Hexagonal Fe6BSi2 from first principles

This crystal was derived from Fe6BGe2 (P-62m) by replacing Ge by Si.

VASP relaxed the cell in PBEsol, with PBE PAW potentials (B, Si, Fe), a 520 eV cutoff, Gaussian smearing of 0.1 eV. That geometry also served for the hybrid HSE06 (our DFT code) and MGGAC (VASP).

Computing times, on virtual CPUs of a shared AMD EPYC server
Method | k-points | One run
PBEsol (VASP) | 6×6×10 | not given
MGGAC (VASP) | 6×6×10 | not given
r2SCAN (our DFT code) | 6×6×10 | 52 s on 1 CPU
HSE06 (our DFT code) | 6×6×10 | 91 s on 8 CPUs
PBEsol+DMFT (w2dynamics) | 16×8×8 | not given
One run is the wall time to compute the 9-atom cell from scratch, at fixed geometry with those k-points, plus any analysis of its bands, orbitals and charges, which differs between methods. DMFT's k-points and times are for primitive cells, which can have fewer atoms, and one run covers its bands and all the iterations of its loop.

The anisotropy is the energy with the spins across an axis, as a mean over such directions, less that with them along it. Here that axis is the crystal's main axis of symmetry. It is the spin-orbit part alone, with no dipolar or shape energy, for a perfectly ordered crystal at 0 K, from the magnetic force theorem on a finer k-mesh than the one listed (in the first method, 12×12×22). In tests on 17 metals, PBEsol gave the measured sign for 16, but came within a factor of two for only 10. HSE06 tends to make a metal's bands too wide and its moments too large, so a GGA is often nearer to measurement. MGGAC is a meta-GGA whose exchange comes from a model hole and depends on the kinetic energy density alone. Bulk Fe6BSi2 was computed with parallel spins. At its relaxed geometry under PBEsol, the lower of two antiparallel starts ends about 80 meV per magnetic atom higher, and no other order was tried.

Formation energy (eV/atom): PBEsol gives −0.411
Spin moment per atom (μB): PBEsol gives 1.33, HSE06 gives 1.56, MGGAC gives 1.50
Volume per atom (Å³): PBEsol gives 10.40
Magnetocrystalline anisotropy (positive for an easy axis), in meV/atom: PBEsol gives 0.020

It has no band gap in PBEsol, and the states at the Fermi level are mainly Fe d. It has none in HSE06 either. r2SCAN in our DFT code disagrees on the formation energy, giving −0.267 eV/atom. Dynamical mean-field theory (PBEsol+DMFT in w2dynamics; U = 6.6 eV and J = 0.82 eV on Fe d) describes the paramagnet at 600 K. Such results depend on U and J. The paramagnet is a metal whose quasiparticles are damped, so its mass enhancement is rough. It has a mass enhancement of 3.1 and unscreened d moments of up to 1.4 μB.

At 0 K, PBEsol in our DFT code finds no imaginary vibration at the zone centre.

The crystal is hexagonal, P-62m (No. 189), with a = 6.126 Å, c = 2.879 Å. Its sites are B 1b (0, 0, 1/2); Fe 3f (0, 0.7565, 0), 3g (0, 0.3854, 1/2); Si 2c (1/3, 2/3, 0).